Relaxed structures: ZnAl2GeN4

In ZnAl2GeN4, every Al atom was replaced by Ga or In. Each began in the structure of ZnAl2GeN4, and the atoms and the lattice relaxed within its symmetry.

ZnGa2GeN4 (I-42m), held on the lattice of ZnAl2GeN4, relaxed in r2SCAN (VASP):
{"group": "I-42m", "cell": {"a": 4.462, "c": 8.729}, "sites": [["Ga", "4d", 0, 0.5, 0.25], ["Ge", "2b", 0, 0, 0.5], ["N", "8i", 0.2349, 0.2349, 0.6251], ["Zn", "2a", 0, 0, 0]]}

ZnGa2GeN4 (I-42m), held on the lattice of ZnAl2GeN4, relaxed in PBEsol (Quantum ESPRESSO):
{"group": "I-42m", "cell": {"a": 4.464, "c": 8.734}, "sites": [["Ga", "4d", 0, 0.5, 0.25], ["Ge", "2b", 0, 0, 0.5], ["N", "8i", 0.2358, 0.2358, 0.625], ["Zn", "2a", 0, 0, 0]]}
